Relaxed structures: Cu2ZnSnSe4

In Cu2ZnSnSe4, one Sn atom in 5 was replaced by Mg or As. All runs used one cell of 40 atoms, in which the atoms and the lattice relaxed.

Cu2ZnSnSe4 (I-42m), relaxed in GAM (VASP):
{"group": "I-42m", "cell": {"a": 5.872, "c": 11.839}, "sites": [["Cu", "4d", 0, 0.5, 0.25], ["Se", "8i", 0.2451, 0.2451, 0.1312], ["Sn", "2b", 0, 0, 0.5], ["Zn", "2a", 0, 0, 0]]}

Cu2ZnSnSe4 (I-42m), relaxed in r2SCAN+SOC (our DFT code):
{"group": "I-42m", "cell": {"a": 5.69, "c": 11.418}, "sites": [["Cu", "4d", 0, 0.5, 0.25], ["Se", "8i", 0.2411, 0.2411, 0.1343], ["Sn", "2b", 0, 0, 0.5], ["Zn", "2a", 0, 0, 0]]}

Mg substituting for Sn in Cu2ZnSnSe4 (I-42m), 1 in 5, relaxed in r2SCAN (our DFT code):
{"group": "I-4", "cell": {"a": 12.678, "c": 11.423}, "sites": [["Cu", "2c", 0, 0.5, 0.25], ["Cu", "2d", 0, 0.5, 0.75], ["Cu", "8g", 0.0975, 0.7994, 0.2514], ["Cu", "8g", 0.1023, 0.802, 0.7489], ["Mg", "2b", 0, 0, 0.5], ["Se", "8g", 0.0449, 0.6523, 0.6346], ["Se", "8g", 0.0482, 0.1448, 0.865], ["Se", "8g", 0.0511, 0.1537, 0.3671], ["Se", "8g", 0.0553, 0.6477, 0.1329], ["Se", "8g", 0.2424, 0.2514, 0.6337], ["Sn", "8g", 0.101, 0.2997, 0.0006], ["Zn", "2a", 0, 0, 0], ["Zn", "8g", 0.0974, 0.2953, 0.4955]]}

Mg substituting for Sn in Cu2ZnSnSe4 (I-42m), 1 in 5, relaxed in PBEsol (our DFT code):
{"group": "I-4", "cell": {"a": 12.602, "c": 11.325}, "sites": [["Cu", "2c", 0, 0.5, 0.25], ["Cu", "2d", 0, 0.5, 0.75], ["Cu", "8g", 0.0979, 0.7992, 0.2507], ["Cu", "8g", 0.1021, 0.8016, 0.7495], ["Mg", "2b", 0, 0, 0.5], ["Se", "8g", 0.044, 0.6528, 0.6365], ["Se", "8g", 0.048, 0.1438, 0.8631], ["Se", "8g", 0.0512, 0.1542, 0.3654], ["Se", "8g", 0.0566, 0.6472, 0.1346], ["Se", "8g", 0.2413, 0.2517, 0.6356], ["Sn", "8g", 0.101, 0.2997, 0.0007], ["Zn", "2a", 0, 0, 0], ["Zn", "8g", 0.0973, 0.2954, 0.496]]}

Mg substituting for Sn in Cu2ZnSnSe4 (I-42m), 1 in 5, relaxed in GAM (VASP):
{"group": "I-4", "cell": {"a": 13.083, "c": 11.836}, "sites": [["Cu", "2c", 0, 0.5, 0.25], ["Cu", "2d", 0, 0.5, 0.75], ["Cu", "8g", 0.0952, 0.7996, 0.2538], ["Cu", "8g", 0.1039, 0.8035, 0.7474], ["Mg", "2b", 0, 0, 0.5], ["Se", "8g", 0.0474, 0.6517, 0.6317], ["Se", "8g", 0.0488, 0.1468, 0.8676], ["Se", "8g", 0.0509, 0.1522, 0.3704], ["Se", "8g", 0.0525, 0.6487, 0.1301], ["Se", "8g", 0.2454, 0.25, 0.63], ["Sn", "8g", 0.1005, 0.2996, 0.9997], ["Zn", "2a", 0, 0, 0], ["Zn", "8g", 0.0977, 0.2949, 0.4945]]}

Mg substituting for Sn in Cu2ZnSnSe4 (I-42m), 1 in 5, relaxed in r2SCAN+SOC (our DFT code):
{"group": "I-4", "cell": {"a": 12.676, "c": 11.425}, "sites": [["Cu", "2c", 0, 0.5, 0.25], ["Cu", "2d", 0, 0.5, 0.75], ["Cu", "8g", 0.0975, 0.7994, 0.2514], ["Cu", "8g", 0.1023, 0.802, 0.7489], ["Mg", "2b", 0, 0, 0.5], ["Se", "8g", 0.0449, 0.6523, 0.6346], ["Se", "8g", 0.0482, 0.1448, 0.865], ["Se", "8g", 0.0511, 0.1537, 0.3671], ["Se", "8g", 0.0553, 0.6477, 0.1329], ["Se", "8g", 0.2424, 0.2515, 0.6336], ["Sn", "8g", 0.101, 0.2997, 0.0006], ["Zn", "2a", 0, 0, 0], ["Zn", "8g", 0.0974, 0.2953, 0.4955]]}

Mg substituting for Sn in Cu2ZnSnSe4 (I-42m), 1 in 5, relaxed in HSE06 (our DFT code):
{"group": "I-4", "cell": {"a": 12.752, "c": 11.458}, "sites": [["Cu", "2c", 0, 0.5, 0.25], ["Cu", "2d", 0, 0.5, 0.75], ["Cu", "8g", 0.0969, 0.7989, 0.2518], ["Cu", "8g", 0.1029, 0.8019, 0.7488], ["Mg", "2b", 0, 0, 0.5], ["Se", "8g", 0.0466, 0.6518, 0.6326], ["Se", "8g", 0.0488, 0.1462, 0.8667], ["Se", "8g", 0.0513, 0.1535, 0.3679], ["Se", "8g", 0.053, 0.6483, 0.131], ["Se", "8g", 0.2438, 0.2506, 0.6313], ["Sn", "8g", 0.1012, 0.2994, 0.0001], ["Zn", "2a", 0, 0, 0], ["Zn", "8g", 0.0973, 0.2958, 0.4949]]}

As substituting for Sn in Cu2ZnSnSe4 (I-42m), 1 in 5, relaxed in r2SCAN (our DFT code):
{"group": "I-4", "cell": {"a": 12.71, "c": 11.392}, "sites": [["As", "2b", 0, 0, 0.5], ["Cu", "2c", 0, 0.5, 0.25], ["Cu", "2d", 0, 0.5, 0.75], ["Cu", "8g", 0.0988, 0.8005, 0.2519], ["Cu", "8g", 0.1006, 0.8015, 0.7476], ["Se", "8g", 0.0447, 0.6516, 0.6338], ["Se", "8g", 0.048, 0.1446, 0.8655], ["Se", "8g", 0.0508, 0.1531, 0.3667], ["Se", "8g", 0.0567, 0.6482, 0.1349], ["Se", "8g", 0.2448, 0.2523, 0.6346], ["Sn", "8g", 0.0992, 0.2998, 0.0007], ["Zn", "2a", 0, 0, 0], ["Zn", "8g", 0.0996, 0.2978, 0.4994]]}

As substituting for Sn in Cu2ZnSnSe4 (I-42m), 1 in 5, relaxed in PBEsol (our DFT code):
{"group": "I-4", "cell": {"a": 12.654, "c": 11.264}, "sites": [["As", "2b", 0, 0, 0.5], ["Cu", "2c", 0, 0.5, 0.25], ["Cu", "2d", 0, 0.5, 0.75], ["Cu", "8g", 0.0994, 0.8007, 0.252], ["Cu", "8g", 0.1001, 0.8012, 0.7473], ["Se", "8g", 0.0437, 0.6518, 0.6356], ["Se", "8g", 0.0476, 0.1435, 0.8634], ["Se", "8g", 0.0509, 0.1537, 0.3656], ["Se", "8g", 0.058, 0.648, 0.1371], ["Se", "8g", 0.2439, 0.253, 0.6367], ["Sn", "8g", 0.099, 0.2997, 0.001], ["Zn", "2a", 0, 0, 0], ["Zn", "8g", 0.0997, 0.2979, 0.4994]]}

As substituting for Sn in Cu2ZnSnSe4 (I-42m), 1 in 5, relaxed in GAM (VASP):
{"group": "I-4", "cell": {"a": 13.11, "c": 11.803}, "sites": [["As", "2b", 0, 0, 0.5], ["Cu", "2c", 0, 0.5, 0.25], ["Cu", "2d", 0, 0.5, 0.75], ["Cu", "8g", 0.0986, 0.8008, 0.253], ["Cu", "8g", 0.1004, 0.8021, 0.7467], ["Se", "8g", 0.0471, 0.6508, 0.6306], ["Se", "8g", 0.0487, 0.1468, 0.8685], ["Se", "8g", 0.0497, 0.1496, 0.3714], ["Se", "8g", 0.0541, 0.6494, 0.1321], ["Se", "8g", 0.2476, 0.2516, 0.6317], ["Sn", "8g", 0.0991, 0.2997, 0.0004], ["Zn", "2a", 0, 0, 0], ["Zn", "8g", 0.1, 0.2984, 0.4998]]}

As substituting for Sn in Cu2ZnSnSe4 (I-42m), 1 in 5, relaxed in r2SCAN+SOC (our DFT code):
{"group": "I-4", "cell": {"a": 12.712, "c": 11.389}, "sites": [["As", "2b", 0, 0, 0.5], ["Cu", "2c", 0, 0.5, 0.25], ["Cu", "2d", 0, 0.5, 0.75], ["Cu", "8g", 0.0989, 0.8005, 0.2519], ["Cu", "8g", 0.1006, 0.8014, 0.7476], ["Se", "8g", 0.0447, 0.6516, 0.6338], ["Se", "8g", 0.048, 0.1446, 0.8655], ["Se", "8g", 0.0509, 0.1533, 0.3666], ["Se", "8g", 0.0567, 0.6482, 0.1348], ["Se", "8g", 0.2448, 0.2523, 0.6346], ["Sn", "8g", 0.0993, 0.2998, 0.0007], ["Zn", "2a", 0, 0, 0], ["Zn", "8g", 0.0995, 0.2978, 0.4993]]}

As substituting for Sn in Cu2ZnSnSe4 (I-42m), 1 in 5, relaxed in HSE06 (our DFT code):
{"group": "I-4", "cell": {"a": 12.755, "c": 11.475}, "sites": [["As", "2b", 0, 0, 0.5], ["Cu", "2c", 0, 0.5, 0.25], ["Cu", "2d", 0, 0.5, 0.75], ["Cu", "8g", 0.0989, 0.8008, 0.2522], ["Cu", "8g", 0.1002, 0.8017, 0.7476], ["Se", "8g", 0.0465, 0.6511, 0.6314], ["Se", "8g", 0.0486, 0.1463, 0.8679], ["Se", "8g", 0.05, 0.1506, 0.3705], ["Se", "8g", 0.0549, 0.6491, 0.1328], ["Se", "8g", 0.2471, 0.2518, 0.6327], ["Sn", "8g", 0.0991, 0.2999, 0.0006], ["Zn", "2a", 0, 0, 0], ["Zn", "8g", 0.1001, 0.2986, 0.5001]]}
